Cubic Ta5V3Mo4Os4 from first principles

This crystal was modelled from Ta2MoFe (Fm-3m) by replacing Fe by Os, then replacing 37.5% of the Ta by V in an ordered pattern.

How was it computed?
The geometry is from r2SCAN (VASP, 500 eV cutoff) under symmetry constraints. Single-point runs followed with OFR2 (VASP). Values from PBEsol (VASP) and the machine-learned potential SevenNet-l3i5 follow a separate relaxation.

Computing times, on virtual CPUs of a shared AMD EPYC server
Method | k-points | One run
r2SCAN (VASP) | 5×5×5 | not given
r2SCAN (GPAW) | 5×5×5 | 26 min on 8 CPUs
PBEsol (VASP) | 5×5×5 | not given
OFR2 (VASP) | 5×5×5 | not given
SevenNet-l3i5 | n/a | under 1 s on 1 CPU
One run is the wall time to compute the 16-atom cell from scratch, at fixed geometry with those k-points, plus any analysis of its bands, orbitals and charges, which differs between methods.

OFR2 is an orbital-free form of r2SCAN, made for metals, which takes the density's Laplacian in place of the kinetic energy density. The density of states is a broadened average over interpolated bands, and can be 20% or more from the value at the Fermi level itself.

Where are the atoms?
Cubic, P-43m (No. 215), with a = 6.274 Å
Os 4e (0.249, 0.249, 0.751)
Mo 4e (0.247, 0.247, 0.247)
V 3d (0, 0, 1/2)
Ta 1b (1/2, 1/2, 1/2), 3c (0, 1/2, 1/2), 1a (0, 0, 0)

What does the calculation predict?
Property | r2SCAN | PBEsol | SevenNet-l3i5 | OFR2
Formation energy (eV/atom) | −0.381 | −0.313 | −0.381 | n/a
Volume per atom (Å³) | 15.44 | 15.15 | 15.69 | n/a
Bulk modulus (GPa) | n/a | n/a | 236 | n/a
Density of states within 0.4 eV of E_F (states/eV per atom) | 0.38 | 0.46 | n/a | 0.43

It has no band gap in r2SCAN.

What is known of its stability?
At 0 K, SevenNet-l3i5 finds no imaginary vibration at the zone centre. Its r2SCAN energy of mixing from Ta2MoOs and V2MoOs in the Fm-3m structure is +43 meV/atom.